Relaxed structures: In4GaAsSb4

In In4GaAsSb4, every As atom was replaced by N or P. Each began in the structure of In4GaAsSb4, and the atoms and the lattice relaxed within its symmetry.

In4GaAsSb4 (R3m), relaxed in rMS-RPBEl (VASP):
{"group": "R3m", "cell": {"a": 4.544, "c": 55.646}, "sites": [["As", "3a", 0, 0, 0.1511], ["Ga", "3a", 0, 0, 0.5991], ["In", "3a", 0, 0, 0.1991], ["In", "3a", 0, 0, 0.4004], ["In", "3a", 0, 0, 0.8034], ["In", "3a", 0, 0, 0.9979], ["Sb", "3a", 0, 0, 0.3494], ["Sb", "3a", 0, 0, 0.5508], ["Sb", "3a", 0, 0, 0.7519], ["Sb", "3a", 0, 0, 0.9468]]}

In4GaAsSb4 (R3m), relaxed in LDA (CP2K):
{"group": "R3m", "cell": {"a": 4.457, "c": 54.612}, "sites": [["As", "3a", 0, 0, 0.8489], ["Ga", "3a", 0, 0, 0.4013], ["In", "3a", 0, 0, 0.0022], ["In", "3a", 0, 0, 0.1964], ["In", "3a", 0, 0, 0.5994], ["In", "3a", 0, 0, 0.801], ["Sb", "3a", 0, 0, 0.0534], ["Sb", "3a", 0, 0, 0.2477], ["Sb", "3a", 0, 0, 0.4493], ["Sb", "3a", 0, 0, 0.6504]]}

In4GaNSb4 (R3m), unstable to distortion according to a learned potential, relaxed in PBEsol (our DFT code):
{"group": "R3m", "cell": {"a": 4.331, "c": 54.098}, "sites": [["Ga", "3a", 0, 0, 0.5953], ["In", "3a", 0, 0, 0.191], ["In", "3a", 0, 0, 0.4033], ["In", "3a", 0, 0, 0.8105], ["In", "3a", 0, 0, 0.997], ["N", "3a", 0, 0, 0.1516], ["Sb", "3a", 0, 0, 0.3515], ["Sb", "3a", 0, 0, 0.5468], ["Sb", "3a", 0, 0, 0.7576], ["Sb", "3a", 0, 0, 0.9452]]}

In4GaNSb4 (R3m), unstable to distortion according to a learned potential, relaxed in HSE06 (our DFT code):
{"group": "R3m", "cell": {"a": 4.364, "c": 54.011}, "sites": [["Ga", "3a", 0, 0, 0.4046], ["In", "3a", 0, 0, 0.0027], ["In", "3a", 0, 0, 0.1899], ["In", "3a", 0, 0, 0.5965], ["In", "3a", 0, 0, 0.8086], ["N", "3a", 0, 0, 0.8481], ["Sb", "3a", 0, 0, 0.0549], ["Sb", "3a", 0, 0, 0.2427], ["Sb", "3a", 0, 0, 0.4534], ["Sb", "3a", 0, 0, 0.6486]]}

In4GaPSb4 (R3m), relaxed in rMS-RPBEl (VASP):
{"group": "R3m", "cell": {"a": 4.51, "c": 55.411}, "sites": [["Ga", "3a", 0, 0, 0.4024], ["In", "3a", 0, 0, 0.0022], ["In", "3a", 0, 0, 0.195], ["In", "3a", 0, 0, 0.5986], ["In", "3a", 0, 0, 0.8023], ["P", "3a", 0, 0, 0.8488], ["Sb", "3a", 0, 0, 0.0537], ["Sb", "3a", 0, 0, 0.2466], ["Sb", "3a", 0, 0, 0.4504], ["Sb", "3a", 0, 0, 0.6499]]}

In4GaPSb4 (R3m), relaxed in HSE06 (our DFT code):
{"group": "R3m", "cell": {"a": 4.482, "c": 55.013}, "sites": [["Ga", "3a", 0, 0, 0.402], ["In", "3a", 0, 0, 0.0021], ["In", "3a", 0, 0, 0.1952], ["In", "3a", 0, 0, 0.5988], ["In", "3a", 0, 0, 0.8023], ["P", "3a", 0, 0, 0.8489], ["Sb", "3a", 0, 0, 0.0536], ["Sb", "3a", 0, 0, 0.2468], ["Sb", "3a", 0, 0, 0.4503], ["Sb", "3a", 0, 0, 0.65]]}

In4GaPSb4 (R3m), relaxed in LDA (CP2K):
{"group": "R3m", "cell": {"a": 4.426, "c": 54.322}, "sites": [["Ga", "3a", 0, 0, 0.402], ["In", "3a", 0, 0, 0.0022], ["In", "3a", 0, 0, 0.195], ["In", "3a", 0, 0, 0.5987], ["In", "3a", 0, 0, 0.8024], ["P", "3a", 0, 0, 0.849], ["Sb", "3a", 0, 0, 0.0537], ["Sb", "3a", 0, 0, 0.2467], ["Sb", "3a", 0, 0, 0.4502], ["Sb", "3a", 0, 0, 0.65]]}
